Orthorhombic InBiO4 from first principles

The starting structure is a calculated one from the Open Quantum Materials Database.

How was it computed?
VASP relaxed the cell in r2SCAN, with PBE PAW potentials (O, In_d, Bi_d), a 520 eV cutoff, Gaussian smearing of 0.02 eV. That geometry also served for the hybrid HSE06 (VASP). A copy was also relaxed with PBEsol (VASP).

Computing times, on virtual CPUs of a shared Intel Xeon server
Method | k-points | One run
r2SCAN (VASP) | 6×6×8 | 2 min on 1 CPU
PBEsol (VASP) | 6×6×8 | 46 s on 1 CPU
HLE17 (VASP) | 6×6×8 | 3 min on 1 CPU
mBJ (VASP) | 6×6×8 | 5.4 min on 1 CPU
HSE06 (VASP) | 3×3×5 | 3.4 min on 2 CPUs
RPA@r2SCAN (VASP) | n/a | 69 min on 16 CPUs
One run is the wall time to compute the 6-atom cell from scratch, at fixed geometry with those k-points, plus any analysis of its bands, orbitals and charges, which differs between methods. The RPA's time for a cell covers about twenty starts of its program, on the primitive cell and several k-meshes, which count as one run.

Spin-orbit coupling is left out of the properties listed below, though the crystal holds Bi. The thermal expansion is from quasi-harmonic theory to first order, for the perfect crystal. Against 74 measured crystals, r2SCAN's mean coefficient was typically 10% off, and one time in ten 30% or more. PBEsol's was no worse, at 9% and 21%. The phonons were computed in supercells, with k-meshes of their own.

Where are the atoms?
The crystal is orthorhombic (Cmmm). Its primitive cell in fractional coordinates:
a, b, c = 4.904, 4.904, 3.355 Å; α, β, γ = 90°, 90°, 92.11°
O 0.3033 0.3033 0
O 0.6967 0.6967 0
O 0.8091 0.1909 0.5
O 0.1909 0.8091 0.5
In 0.5 0.5 0.5
Bi 0 0 0

What is known of its stability?
At 0 K, r2SCAN finds no imaginary vibration at the zone centre, though the machine-learned potential PET-OMAD-S finds it unstable, with imaginary vibration at the zone centre (down to 38i cm⁻¹). The RPA's numerical error is about 5 meV per atom in a crystal with a clear gap and 15 in one without, or at times three times that, so it doesn't resolve smaller differences. In RPA@r2SCAN (VASP), at the r2SCAN geometry, this crystal's formation energy from the elements is −1.289 eV/atom.

What does the calculation predict?
Band gap (eV): r2SCAN gives 0.00, HSE06 gives 0.67, PBEsol gives 0.00
Formation energy (eV/atom): r2SCAN gives −1.328, PBEsol gives −1.222
Volume per atom (Å³): r2SCAN gives 13.44, PBEsol gives 13.47
Mean linear thermal expansion coefficient at 300 K (10⁻⁶/K): r2SCAN gives 3.84, PBEsol gives 3.83

It has no band gap in r2SCAN.